Trigonal CeSrO3 from first principles

This crystal was modelled from CePbO3 (R3c; itself made from Al2O3 by substitution) by replacing Pb by Sr.

The geometry is from PBEsol (VASP, 520 eV cutoff) under symmetry constraints. Single-point runs followed with the hybrid HSEsol (VASP) and r2SCAN+rVV10 (VASP).

Computing times, on virtual CPUs of a shared server
Method | k-points | One run
PBEsol (VASP) | 5×5×5 | 5.1 min on 1 CPU
r2SCAN+rVV10 (VASP) | 5×5×5 | 9.6 min on 1 CPU
HSEsol (VASP) | 3×3×3 | 9.3 min on 4 CPUs
One run is the wall time to compute the 10-atom cell from scratch, at fixed geometry with those k-points, plus any analysis of its bands, orbitals and charges, which differs between methods.

The HSEsol k-mesh misses a band edge, which was reached by a step of 0.12 eV along the PBEsol bands.

{"space_group": "R3c (No. 161, hexagonal axes)", "abc_angstrom": [6.068, 6.068, 15.047], "angles": [90, 90, 120], "sites": [["O", "18b", 0.3131, 0.058, 0.2575], ["Ce", "6a", 0, 0, 0.3531], ["Sr", "6a", 0, 0, 0.1244]]}

Sr has 6 O at 2.49 to 2.66 Å; Ce has 6 O at 2.23 to 2.27 Å.

Property | Method and value
Band gap (eV) | PBEsol gives 2.30, HSEsol gives 4.25, r2SCAN+rVV10 gives 2.56
Formation energy (eV/atom) | PBEsol gives −3.248
Volume per atom (Å³) | PBEsol gives 15.99

In PBEsol the gap is nearly direct; the valence edge is mainly O p; the conduction edge is mainly Ce f.